Relaxed structures: HfTa4C5

Biaxial strain was applied to HfTa4C5 in the (0001) plane. Positive strain is tensile. Indices refer to the conventional cell of the ordered crystal (R-3m). On the cubic axes of the simpler crystal in which Hf and Ta aren't told apart, (0001) is of the type {111}. The atoms and the rest of the lattice relaxed, so that the only stress is the imposed one.

HfTa4C5 (R-3m), -1% biaxial strain in the (0001) plane, relaxed in PBEsol:
{"group": "R-3m", "cell": {"a": 3.13, "c": 38.978}, "sites": [["C", "3b", 0, 0, 0.5], ["C", "6c", 0, 0, 0.1009], ["C", "6c", 0, 0, 0.2981], ["Hf", "3a", 0, 0, 0], ["Ta", "6c", 0, 0, 0.1998], ["Ta", "6c", 0, 0, 0.4013]]}

HfTa4C5 (R-3m), -0.5% biaxial strain in the (0001) plane, relaxed in PBEsol:
{"group": "R-3m", "cell": {"a": 3.146, "c": 38.832}, "sites": [["C", "3b", 0, 0, 0.5], ["C", "6c", 0, 0, 0.1009], ["C", "6c", 0, 0, 0.2982], ["Hf", "3a", 0, 0, 0], ["Ta", "6c", 0, 0, 0.1999], ["Ta", "6c", 0, 0, 0.4014]]}

HfTa4C5 (R-3m), +0.5% biaxial strain in the (0001) plane, relaxed in PBEsol:
{"group": "R-3m", "cell": {"a": 3.178, "c": 38.556}, "sites": [["C", "3b", 0, 0, 0.5], ["C", "6c", 0, 0, 0.1009], ["C", "6c", 0, 0, 0.2982], ["Hf", "3a", 0, 0, 0], ["Ta", "6c", 0, 0, 0.2], ["Ta", "6c", 0, 0, 0.4015]]}

HfTa4C5 (R-3m), +1% biaxial strain in the (0001) plane, relaxed in PBEsol:
{"group": "R-3m", "cell": {"a": 3.194, "c": 38.423}, "sites": [["C", "3b", 0, 0, 0.5], ["C", "6c", 0, 0, 0.1009], ["C", "6c", 0, 0, 0.2982], ["Hf", "3a", 0, 0, 0], ["Ta", "6c", 0, 0, 0.2], ["Ta", "6c", 0, 0, 0.4015]]}

HfTa4C5 (R-3m), +1% biaxial strain in the (0001) plane, other dimensions held, relaxed in PBEsol:
{"group": "R-3m", "cell": {"a": 3.194, "c": 38.684}, "sites": [["C", "3b", 0, 0, 0.5], ["C", "6c", 0, 0, 0.1009], ["C", "6c", 0, 0, 0.2981], ["Hf", "3a", 0, 0, 0], ["Ta", "6c", 0, 0, 0.2], ["Ta", "6c", 0, 0, 0.4015]]}
